LiV2O4 (Imma)

The starting structure is Materials Project mp-19394.

Method
VASP relaxed the atoms and the lattice in PBE+U, with PBE PAW potentials (Li_sv, O, V_pv), a 520 eV cutoff, Gaussian smearing of 0.05 eV, U = 3.25 eV on V d and 5×5×5 k-points along the computed cell's own vectors. r2SCAN was run once at that geometry, with no U, from the same starting spins. The spins are collinear and spin–orbit coupling is left out, so no moment has an orbital part. An atom's moment is the part within a sphere round it, so the atoms' moments needn't add up to the cell's. In a test, such moments on V to Ni lay typically 0.2 to 0.4 μB from measured ordered moments. In a test, a search of spin orders like the one below ended with antiparallel spins for three in four known antiferromagnets, and with parallel ones for seven in eight ferromagnets.

Computing times, on virtual CPUs of a shared Intel Xeon server
Method | k-points | Work | Runs | Total CPU time
PBE+U (VASP) | 5×5×5 | 1 cell of 14 atoms, relaxed | 10 | 4.3 h
r2SCAN (VASP) | 5×5×5 | 1 cell of 14 atoms, fixed geometry | 1 | 25 min
A total includes any relaxation, mostly from another method's geometry, and further runs for band edges, spin states, other properties or references, whose cells and meshes can differ.

The PBE+U formation energy is against the pure elements, each relaxed by the same method but with no U on V. It includes the fitted corrections of Wang et al. (2021) that the Materials Project uses: −0.687 eV for each O and −1.700 eV for each V. In a test on known compounds, such values lay typically 0.05 eV per atom from measured enthalpies, and over 0.18 in one case of ten. It doesn't show whether the crystal is stable against other compounds.

Results
Property | Method and value
Net spin moment of the 14-atom cell | PBE+U gives 6.00 μB, r2SCAN gives 6.00 μB
Formation energy | PBE+U gives −2.496 eV/atom
Volume | PBE+U gives 10.52 Å³ per atom

In PBE+U the state given has parallel spins, and a gap at the computed k-points. Its spins started with sizes of 3 μB on V. The crystal was first relaxed from a start with parallel spins, and two other patterns of signs were then tried at that geometry. The first state is the one given. The nearest other had antiparallel spins that cancel, and lay 10 meV per atom of V above it. So small a difference leaves the true order open. The relaxation kept the symmetry of the atoms and their starting spins. Any distortions of under 0.02 Å were then averaged out.

Structure
The crystal is orthorhombic, Imma (No. 74), with a = 5.862 Å, b = 5.976 Å, c = 8.411 Å. These and the sites are of the conventional cell, and the computed one has 14 atoms.

Element | Site | Position | Spin moment in PBE+U (μB) | Spin moment in r2SCAN (μB)
Li | 4e | 0, 3/4, 0.1253 | 0.00 | 0.00
O | 8i | 0.2712, 1/4, 0.0107 | −0.03 | −0.02
O | 8h | 0, 0.0204, 0.2627 | −0.04 | −0.02
V | 4b | 0, 0, 1/2 | 1.48 | 1.42
V | 4c | 1/4, 1/4, 1/4 | 1.49 | 1.46